Relaxed structures: AgGaO2

One point defect at a time was put into AgGaO2: Ga-on-Ag antisite; Ga vacancy; O interstitial. The perfect cell has 28 atoms. Its lattice was held, and the atoms relaxed.

A neutral Ga-on-Ag antisite in AgGaO2 (R-3m), 28-atom cell, relaxed in PBEsol (Quantum ESPRESSO):
{"group": "R-3", "cell": {"a": 7.902, "c": 18.553}, "sites": [["Ag", "18f", 0.051, 0.2433, 0.6662], ["Ga", "3a", 0, 0, 0], ["Ga", "3b", 0, 0, 0.5], ["Ga", "18f", 0.0479, 0.2372, 0.1678], ["O", "6c", 0, 0, 0.1146], ["O", "18f", 0.0475, 0.2385, 0.5541], ["O", "18f", 0.0488, 0.2411, 0.7782]]}

A neutral Ga vacancy in AgGaO2 (R-3m), 28-atom cell, spin-polarized, relaxed in PBEsol (Quantum ESPRESSO):
{"group": "R-3", "cell": {"a": 7.902, "c": 18.553}, "sites": [["Ag", "3b", 0, 0, 0.5], ["Ag", "18f", 0.0465, 0.2463, 0.1671], ["Ga", "18f", 0.0532, 0.2464, 0.6661], ["O", "6c", 0, 0, 0.3875], ["O", "18f", 0.0441, 0.2359, 0.2778], ["O", "18f", 0.0509, 0.2612, 0.0591]]}

A neutral O interstitial in AgGaO2 (R-3m), 28-atom cell, spin-polarized, relaxed in PBEsol (Quantum ESPRESSO):
{"group": "R3", "cell": {"a": 7.902, "c": 18.553}, "sites": [["Ag", "3a", 0, 0, 0.7112], ["Ag", "9b", 0.0535, 0.442, 0.0453], ["Ag", "9b", 0.1387, 0.7054, 0.7134], ["Ga", "3a", 0, 0, 0.2198], ["Ga", "9b", 0.0474, 0.237, 0.8797], ["Ga", "9b", 0.1433, 0.7145, 0.21], ["O", "3a", 0, 0, 0.3747], ["O", "3a", 0, 0, 0.598], ["O", "3a", 0, 0, 0.8242], ["O", "9b", 0.0508, 0.2482, 0.2659], ["O", "9b", 0.0527, 0.2464, 0.4913], ["O", "9b", 0.1407, 0.7113, 0.601], ["O", "9b", 0.1446, 0.713, 0.8257]]}
